Relaxed structures: LaTl5S4

One point defect at a time was put into LaTl5S4: S vacancy (next to 2 La and 4 Tl); Li interstitial; O interstitial. The perfect cell has 30 atoms. Its lattice was held, and the atoms relaxed.

LaTl5S4 (P-1), relaxed in r2SCAN:
{"group": "P-1", "cell": {"a": 4.234, "b": 8.466, "c": 9.496, "alpha": 69.31, "beta": 77.12, "gamma": 90.0}, "sites": [["La", "1c", 0, 0.5, 0], ["S", "2i", 0.1625, 0.5411, 0.6753], ["S", "2i", 0.4677, 0.2506, 0.0648], ["Tl", "1a", 0, 0, 0], ["Tl", "2i", 0.307, 0.195, 0.3857], ["Tl", "2i", 0.3436, 0.6987, 0.3126]]}

LaTl5S4 (P-1), relaxed in PBEsol:
{"group": "P-1", "cell": {"a": 4.201, "b": 8.257, "c": 9.302, "alpha": 112.7, "beta": 103.05, "gamma": 90.0}, "sites": [["La", "1c", 0, 0.5, 0], ["S", "2i", 0.1646, 0.542, 0.3285], ["S", "2i", 0.4634, 0.2442, 0.9263], ["Tl", "1a", 0, 0, 0], ["Tl", "2i", 0.3006, 0.1896, 0.6016], ["Tl", "2i", 0.3469, 0.7056, 0.6943]]}

LaTl5S4 (P-1), relaxed in r2SCAN+rVV10:
{"group": "P-1", "cell": {"a": 4.234, "b": 8.295, "c": 9.36, "alpha": 113.04, "beta": 103.07, "gamma": 90.0}, "sites": [["La", "1c", 0, 0.5, 0], ["S", "2i", 0.1636, 0.5376, 0.3278], ["S", "2i", 0.4602, 0.2417, 0.9206], ["Tl", "1a", 0, 0, 0], ["Tl", "2i", 0.2986, 0.1902, 0.597], ["Tl", "2i", 0.3467, 0.7099, 0.693]]}

A neutral S vacancy (next to 2 La and 4 Tl) in LaTl5S4 (P-1), 30-atom cell, relaxed in r2SCAN:
29
Lattice="3.0126 4.2344 -7.9115 -9.2569 -2.1172 0.0649 -3.0126 8.4688 7.9115" pbc="T T T"
Tl -4.164 4.253 -5.532
S -1.416 4.222 -4.256
La 1.43 4.36 -3.861
La -7.758 6.349 -3.86
S -4.98 2.074 -3.745
S -4.914 6.398 -3.461
Tl -2.011 2.028 -2.391
Tl -2.061 6.367 -2.29
S -8.025 -0.055 -2.048
S -8.01 8.52 -1.925
S -7.927 4.253 -1.849
Tl -5.038 4.158 -1.588
Tl -5.171 -0.039 -1.52
Tl -5.155 8.601 -1.387
Tl -0.146 4.167 0.087
Tl -9.135 6.351 0.117
Tl -8.697 10.672 0.097
Tl -4.191 6.213 1.519
Tl -4.221 2.142 1.594
Tl -3.93 10.612 1.555
S -1.413 2.119 2.034
S -1.356 6.311 1.969
Tl -6.98 8.63 2.166
Tl -7.29 4.222 2.497
S -4.412 8.422 3.523
S -4.4 4.233 3.72
La -1.541 8.358 3.956
S -7.993 6.336 4.369
Tl -5.024 6.396 5.593

A neutral S vacancy (next to 2 La and 4 Tl) in LaTl5S4 (P-1), 30-atom cell, relaxed in PBEsol:
29
Lattice="3.0843 4.2011 -7.6598 -9.0593 -2.1006 0.2219 -3.0843 8.4023 7.6598" pbc="T T T"
Tl -4.046 4.224 -5.289
S -1.345 4.18 -4.062
La 1.464 4.338 -3.693
La -7.519 6.303 -3.595
S -4.783 2.039 -3.472
S -4.699 6.355 -3.231
Tl -1.894 1.995 -2.187
Tl -1.913 6.324 -2.099
S -7.76 -0.066 -1.791
S -7.724 8.452 -1.693
S -7.649 4.244 -1.576
Tl -4.79 4.13 -1.387
Tl -4.945 -0.046 -1.314
Tl -4.913 8.531 -1.228
Tl -0.134 4.124 0.068
Tl -9.025 6.307 0.216
Tl -8.652 10.577 0.227
Tl -4.227 6.182 1.479
Tl -3.945 10.555 1.528
Tl -4.252 2.119 1.571
S -1.462 2.079 1.94
S -1.415 6.261 1.856
Tl -6.967 8.504 2.181
Tl -7.211 4.18 2.437
S -4.39 8.368 3.447
S -4.391 4.209 3.634
La -1.555 8.293 3.811
S -7.831 6.314 4.315
Tl -4.955 6.364 5.518

A neutral S vacancy (next to 2 La and 4 Tl) in LaTl5S4 (P-1), 30-atom cell, relaxed in r2SCAN+rVV10:
29
Lattice="3.1245 4.2337 -7.6846 -9.1139 -2.1169 0.2483 -3.1245 8.4675 7.6846" pbc="T T T"
Tl -4.013 4.224 -5.33
S -1.363 4.214 -4.029
La 1.557 8.465 -3.84
La 1.479 4.361 -3.739
S -4.804 2.05 -3.501
S -4.717 6.392 -3.272
Tl -1.934 2.001 -2.168
Tl -1.945 6.379 -2.061
S -7.785 -0.063 -1.767
S -7.728 8.514 -1.671
S -7.665 4.268 -1.561
Tl -4.789 4.16 -1.397
Tl -4.962 -0.048 -1.278
Tl -4.9 8.592 -1.211
Tl -0.095 4.156 0.071
Tl -8.747 10.65 0.246
Tl -9.037 6.387 0.258
Tl -4.295 6.218 1.501
Tl -4.35 2.154 1.604
Tl -3.928 10.626 1.574
S -1.466 6.311 1.841
S -1.546 2.099 1.905
Tl -6.971 8.6 2.163
Tl -7.25 4.227 2.46
S -4.432 8.42 3.497
S -4.441 4.254 3.709
La -1.569 8.365 3.809
S -7.879 6.365 4.351
Tl -5.021 6.423 5.576

A neutral Li interstitial in LaTl5S4 (P-1), 30-atom cell, relaxed in r2SCAN:
31
Lattice="3.0126 4.2344 -7.9115 -9.2569 -2.1172 0.0649 -3.0126 8.4688 7.9115" pbc="T T T"
Li 1.009 4.274 -7.21
Tl -4.304 4.245 -5.464
S -1.446 4.211 -4.157
La 1.454 4.242 -3.86
S -4.915 2.095 -3.552
S -4.941 6.367 -3.566
Tl -1.952 2.045 -2.247
Tl -2.003 6.379 -2.234
S -7.894 -0.087 -1.973
S -7.965 4.287 -1.914
Tl -5.055 -0.021 -1.531
Tl -5.111 4.251 -1.495
Tl -5.108 8.496 -1.538
Tl -8.477 10.54 -0.06
Tl -0.033 4.198 0.018
Tl -9.161 6.381 0.015
Tl -4.246 6.32 1.527
Tl -4.41 10.575 1.639
Tl -4.417 2.149 1.693
S -1.511 2.013 1.935
S -1.392 6.318 1.891
S -1.518 10.742 1.893
Tl -7.361 4.247 2.365
Tl -7.309 8.438 2.407
S -4.429 8.463 3.599
S -4.442 4.259 3.659
La -1.542 8.488 3.772
La -1.563 4.219 3.877
S -7.939 6.353 4.315
Tl -4.934 6.383 5.644
S -10.976 4.273 5.851

A neutral Li interstitial in LaTl5S4 (P-1), 30-atom cell, relaxed in PBEsol:
31
Lattice="3.0843 4.2011 -7.6598 -9.0593 -2.1006 0.2219 -3.0843 8.4023 7.6598" pbc="T T T"
Li 0.903 4.24 -7.084
Tl -4.153 4.223 -5.219
S -1.355 4.167 -3.992
La -7.548 2.111 -3.528
S -4.691 2.078 -3.312
S -4.719 6.316 -3.318
Tl -1.834 2.023 -2.092
Tl -1.884 6.317 -2.065
S -7.592 -0.077 -1.712
S -7.685 4.251 -1.659
Tl -4.825 -0.012 -1.327
Tl -4.868 4.211 -1.293
Tl -4.873 8.429 -1.321
Tl -0.013 4.167 0
Tl -8.416 10.468 0.118
Tl -8.964 6.338 0.161
Tl -4.274 6.264 1.518
Tl -4.43 10.476 1.603
Tl -4.441 2.129 1.667
S -1.572 2.002 1.835
S -1.448 6.268 1.793
S -1.576 10.654 1.794
Tl -7.271 4.218 2.365
Tl -7.228 8.368 2.407
S -4.409 8.391 3.537
S -4.431 4.229 3.61
La -1.553 8.423 3.644
La -1.582 4.185 3.749
S -7.782 6.315 4.325
Tl -4.896 6.332 5.564
S -10.761 4.241 5.853

A neutral Li interstitial in LaTl5S4 (P-1), 30-atom cell, relaxed in r2SCAN+rVV10:
31
Lattice="3.1245 4.2337 -7.6846 -9.1139 -2.1169 0.2483 -3.1245 8.4675 7.6846" pbc="T T T"
Li 0.944 4.274 -7.101
Tl -4.157 4.255 -5.245
S -1.361 4.203 -3.973
La -7.585 2.129 -3.503
S -4.708 2.086 -3.329
S -4.731 6.365 -3.334
Tl -1.856 2.047 -2.074
Tl -1.907 6.367 -2.035
S -7.678 8.508 -1.768
S -7.596 -0.078 -1.674
S -7.681 4.284 -1.615
Tl -4.819 -0.01 -1.313
Tl -4.839 4.236 -1.286
Tl -4.851 8.496 -1.31
Tl -0.017 4.201 0.004
Tl -8.479 10.547 0.129
Tl -9.018 6.388 0.181
Tl -4.343 6.314 1.531
Tl -4.499 10.557 1.621
Tl -4.512 2.147 1.68
S -1.624 2.016 1.835
S -1.497 6.315 1.789
S -1.628 10.739 1.793
Tl -7.31 4.257 2.364
Tl -7.266 8.425 2.405
S -4.471 4.26 3.646
S -4.447 8.457 3.573
La -1.574 8.488 3.654
La -1.602 4.217 3.766
S -7.835 6.369 4.337
Tl -4.954 6.374 5.606

A neutral O interstitial in LaTl5S4 (P-1), 30-atom cell, relaxed in r2SCAN:
31
Lattice="3.0126 4.2344 -7.9115 -9.2569 -2.1172 0.0649 -3.0126 8.4688 7.9115" pbc="T T T"
S 1.776 6.311 -5.861
Tl -4.262 4.16 -5.584
S -1.259 4.248 -4.367
La -7.708 6.353 -3.856
La -7.708 2.141 -3.796
S -4.808 6.327 -3.696
S -4.757 2.061 -3.398
Tl -1.919 6.355 -2.491
Tl -1.966 2.25 -2.37
S -7.843 4.26 -1.851
Tl -5.101 -0.039 -1.77
S -7.801 8.4 -1.848
S -7.642 0.041 -1.66
Tl -5.009 8.36 -1.482
Tl -5.045 4.371 -1.429
O -3.641 -0.071 -0.266
Tl -1.011 -0.04 -0.076
Tl -0.299 4.358 -0.003
Tl -9.196 6.427 0.157
Tl -4.089 1.915 1.26
Tl -4.053 10.711 1.316
Tl -4.116 6.481 1.711
S -1.306 6.42 2.094
S -1.237 10.586 2.161
Tl -7.093 4.235 2.428
Tl -7.136 8.526 2.428
S -4.323 4.226 3.595
S -4.352 8.405 3.953
La -10.764 6.334 4.202
S -7.81 6.418 4.453
Tl -4.902 6.141 5.652

A neutral O interstitial in LaTl5S4 (P-1), 30-atom cell, relaxed in PBEsol:
31
Lattice="3.0843 4.2011 -7.6598 -9.0593 -2.1006 0.2219 -3.0843 8.4023 7.6598" pbc="T T T"
Tl -4.104 4.14 -5.386
S -1.208 4.23 -4.168
La -7.49 2.129 -3.466
La -7.472 6.306 -3.518
S -4.616 6.282 -3.466
S -4.573 2.075 -3.24
Tl -1.795 6.32 -2.309
Tl -1.823 2.24 -2.206
Tl -4.916 -0.037 -1.709
S -7.568 4.228 -1.546
S -7.548 8.336 -1.54
S -7.445 0.038 -1.399
Tl -4.784 4.328 -1.255
Tl -4.761 8.317 -1.328
O -3.486 -0.085 -0.169
Tl -0.938 -0.052 -0.029
Tl -0.272 4.323 0.063
Tl -9.086 6.343 0.348
Tl -4.079 1.904 1.247
Tl -4.056 10.623 1.331
Tl -4.145 6.413 1.659
S -1.3 2.076 2.004
S -1.381 6.368 2.031
S -1.297 10.49 2.117
Tl -7.063 8.491 2.314
Tl -7.033 4.182 2.364
S -4.316 4.169 3.491
S -4.38 8.349 3.829
La -10.63 6.28 4.277
S -7.708 6.346 4.326
Tl -4.87 6.09 5.515

A neutral O interstitial in LaTl5S4 (P-1), 30-atom cell, relaxed in r2SCAN+rVV10:
31
Lattice="3.1245 4.2337 -7.6846 -9.1139 -2.1169 0.2483 -3.1245 8.4675 7.6846" pbc="T T T"
Tl -4.104 4.134 -5.422
S -1.223 4.246 -4.175
S -4.642 6.314 -3.52
La -7.521 6.357 -3.504
La -7.539 2.146 -3.442
S -4.601 2.097 -3.213
Tl -1.821 6.35 -2.294
Tl -1.847 2.264 -2.164
Tl -4.899 -0.049 -1.716
S -7.589 4.264 -1.515
S -7.531 8.399 -1.5
S -7.428 0.031 -1.362
Tl -4.734 8.361 -1.342
Tl -4.79 4.383 -1.232
O -3.46 -0.074 -0.184
Tl -0.891 -0.044 -0.009
Tl -0.252 4.354 0.113
Tl -9.135 6.386 0.4
Tl -4.154 1.887 1.235
Tl -4.088 10.72 1.296
Tl -4.24 6.478 1.69
S -1.371 2.09 2.002
S -1.459 6.42 2.016
S -1.338 10.573 2.118
Tl -7.044 4.192 2.344
Tl -7.094 8.615 2.304
S -4.374 4.211 3.551
S -4.428 8.426 3.893
La -10.71 6.326 4.324
S -7.759 6.407 4.329
Tl -4.948 6.149 5.585
